Relaxed structures: Ba3Mn2O8

In Ba3Mn2O8, a fraction x of the Ba atoms was replaced by Sr. Every composition used one cell of 13 atoms with 3 of these sites, and the atoms and the lattice relaxed.

Ba3Mn2O8 (R-3m), spin-polarized, relaxed in HSE06 (our DFT code):
{"group": "R-3m", "cell": {"a": 5.731, "c": 21.378}, "sites": [["Ba", "3a", 0, 0, 0], ["Ba", "6c", 0, 0, 0.2072], ["Mn", "6c", 0, 0, 0.407], ["O", "6c", 0, 0, 0.3294], ["O", "18h", 0.0144, 0.5072, 0.2329]]}

Ba3Mn2O8 (R-3m), spin-polarized, relaxed in r2SCAN+rVV10 (our DFT code):
{"group": "R-3m", "cell": {"a": 5.678, "c": 21.357}, "sites": [["Ba", "3a", 0, 0, 0], ["Ba", "6c", 0, 0, 0.2067], ["Mn", "6c", 0, 0, 0.4072], ["O", "6c", 0, 0, 0.3289], ["O", "18h", 0.0105, 0.5053, 0.2321]]}

Ba3Mn2O8 (R-3m), spin-polarized, relaxed in MS0 (VASP):
{"group": "R-3m", "cell": {"a": 5.754, "c": 21.46}, "sites": [["Ba", "3a", 0, 0, 0], ["Ba", "6c", 0, 0, 0.2072], ["Mn", "6c", 0, 0, 0.4073], ["O", "6c", 0, 0, 0.3286], ["O", "18h", 0.0109, 0.5055, 0.2324]]}

Ba3Mn2O8 (R-3m), spin-polarized, relaxed in HISS (our DFT code):
{"group": "R-3m", "cell": {"a": 5.706, "c": 21.26}, "sites": [["Ba", "3a", 0, 0, 0], ["Ba", "6c", 0, 0, 0.2067], ["Mn", "6c", 0, 0, 0.4071], ["O", "6c", 0, 0, 0.3296], ["O", "18h", 0.0153, 0.5076, 0.2328]]}

Ba2SrMn2O8 (R-3m), spin-polarized, relaxed in PBEsol (our DFT code):
{"group": "R-3m", "cell": {"a": 5.618, "c": 20.955}, "sites": [["Ba", "6c", 0, 0, 0.2055], ["Mn", "6c", 0, 0, 0.4041], ["O", "6c", 0, 0, 0.3249], ["O", "18h", 0.005, 0.5025, 0.2355], ["Sr", "3a", 0, 0, 0]]}

Ba2SrMn2O8 (R-3m), spin-polarized, relaxed in r2SCAN+rVV10 (our DFT code):
{"group": "R-3m", "cell": {"a": 5.631, "c": 21.06}, "sites": [["Ba", "6c", 0, 0, 0.2053], ["Mn", "6c", 0, 0, 0.4039], ["O", "6c", 0, 0, 0.3251], ["O", "18h", 0.0063, 0.5031, 0.2358], ["Sr", "3a", 0, 0, 0]]}

Ba2SrMn2O8 (R-3m), spin-polarized, relaxed in MS0 (VASP):
{"group": "R-3m", "cell": {"a": 5.713, "c": 21.137}, "sites": [["Ba", "6c", 0, 0, 0.206], ["Mn", "6c", 0, 0, 0.4044], ["O", "6c", 0, 0, 0.325], ["O", "18h", 0.0071, 0.5036, 0.2358], ["Sr", "3a", 0, 0, 0]]}

Ba2SrMn2O8 (R-3m), spin-polarized, relaxed in HISS (our DFT code):
{"group": "R-3m", "cell": {"a": 5.66, "c": 20.937}, "sites": [["Ba", "6c", 0, 0, 0.2052], ["Mn", "6c", 0, 0, 0.4039], ["O", "6c", 0, 0, 0.3258], ["O", "18h", 0.0112, 0.5056, 0.2363], ["Sr", "3a", 0, 0, 0]]}

BaSr2Mn2O8 (R3m), spin-polarized, relaxed in PBEsol (our DFT code):
{"group": "R3m", "cell": {"a": 5.558, "c": 20.566}, "sites": [["Ba", "3a", 0, 0, 0.7954], ["Mn", "3a", 0, 0, 0.4047], ["Mn", "3a", 0, 0, 0.5943], ["O", "3a", 0, 0, 0.3234], ["O", "3a", 0, 0, 0.6749], ["O", "9b", 0.0018, 0.5009, 0.2338], ["O", "9b", 0.1681, 0.3362, 0.0999], ["Sr", "3a", 0, 0, 0.2062], ["Sr", "3a", 0, 0, 0.9998]]}

BaSr2Mn2O8 (R3m), spin-polarized, relaxed in r2SCAN (our DFT code):
{"group": "R3m", "cell": {"a": 5.602, "c": 20.71}, "sites": [["Ba", "3a", 0, 0, 0.2045], ["Mn", "3a", 0, 0, 0.4056], ["Mn", "3a", 0, 0, 0.5954], ["O", "3a", 0, 0, 0.3256], ["O", "3a", 0, 0, 0.6761], ["O", "9b", 0.0053, 0.5026, 0.2339], ["O", "9b", 0.1689, 0.3378, 0.0991], ["Sr", "3a", 0, 0, 0.0001], ["Sr", "3a", 0, 0, 0.7936]]}

BaSr2Mn2O8 (R3m), spin-polarized, relaxed in r2SCAN+rVV10 (our DFT code):
{"group": "R3m", "cell": {"a": 5.567, "c": 20.652}, "sites": [["Ba", "3a", 0, 0, 0.7956], ["Mn", "3a", 0, 0, 0.4046], ["Mn", "3a", 0, 0, 0.5944], ["O", "3a", 0, 0, 0.3237], ["O", "3a", 0, 0, 0.6746], ["O", "9b", 0.003, 0.5015, 0.234], ["O", "9b", 0.1686, 0.3373, 0.0997], ["Sr", "3a", 0, 0, 0.206], ["Sr", "3a", 0, 0, 0.9998]]}

Sr3Mn2O8 (R-3m), spin-polarized, relaxed in HSE06 (our DFT code):
{"group": "R-3m", "cell": {"a": 5.546, "c": 20.168}, "sites": [["Mn", "6c", 0, 0, 0.4062], ["O", "6c", 0, 0, 0.3242], ["O", "18h", 0.0042, 0.5021, 0.2323], ["Sr", "3a", 0, 0, 0], ["Sr", "6c", 0, 0, 0.2045]]}

Sr3Mn2O8 (R-3m), spin-polarized, relaxed in r2SCAN+rVV10 (our DFT code):
{"group": "R-3m", "cell": {"a": 5.486, "c": 20.197}, "sites": [["Mn", "6c", 0, 0, 0.4063], ["O", "6c", 0, 0, 0.3238], ["O", "18h", 0.0001, 0.5, 0.2315], ["Sr", "3a", 0, 0, 0], ["Sr", "6c", 0, 0, 0.2045]]}
